Computed properties of In3SnBi (C2/m)

The starting structure is a calculated one from the Alexandria database (agm005719421).

How was it computed?
The geometry is from PBEsol (our DFT code, 420 eV cutoff) under symmetry constraints. Single-point runs followed with TASK (VASP).

Computing times, on virtual CPUs of a shared AMD EPYC server
Method | k-points | One run
PBEsol (our DFT code) | 8×8×3 | 61 s on 1 CPU
r2SCAN (VASP) | 8×8×3 | not given
TASK (VASP) | 8×8×3 | not given
HSE06 (our DFT code) | 8×8×3 | 63 s on 8 CPUs
HSE12s+SOC (our DFT code) | 8×8×3 | 5.4 min on 16 CPUs
One run is the wall time to compute the 10-atom cell from scratch, at fixed geometry with those k-points, plus any analysis of its bands, orbitals and charges, which differs between methods.

PBEsol: This metal's shear constants change too much with the k-mesh or smearing to give. TASK is a meta-GGA for band gaps, whose exchange depends strongly on the kinetic energy density, with LDA correlation. The density of states is a broadened average over interpolated bands, and can be 20% or more from the value at the Fermi level itself.

Where are the atoms?
data_In3SnBi
_symmetry_space_group_name_H-M 'C2/m'
_symmetry_Int_Tables_number 12
_cell_length_a 11.67
_cell_length_b 4.322
_cell_length_c 10.75
_cell_angle_alpha 90
_cell_angle_beta 91.47
_cell_angle_gamma 90
loop_
_atom_site_label
_atom_site_fract_x
_atom_site_fract_y
_atom_site_fract_z
In1 0.1519 0 0.0427
In2 0.7508 0 0.2447
In3 0.3428 0 0.4389
Sn1 0.0607 0 0.3688
Bi1 0.4685 0 0.1637

What does the calculation predict?
Method | Formation energy (eV/atom) | Volume per atom (Å³) | Density of states at E_F (states/eV per atom) | Highest phonon at Γ (cm⁻¹)
PBEsol | 0.011 | 27.10 | 0.47 | 107
TASK | n/a | n/a | 0.40 | n/a

It has no band gap in PBEsol. It has none in HSE06 or HSE12s+SOC either. With 10×10×4 k-points in place of 8×8×3, PBEsol gives a density of states at E_F of 0.51 states/eV per atom. The machine-learned potential PET-MAD-S 1.6 has no result, as it relaxes the parent to another structure.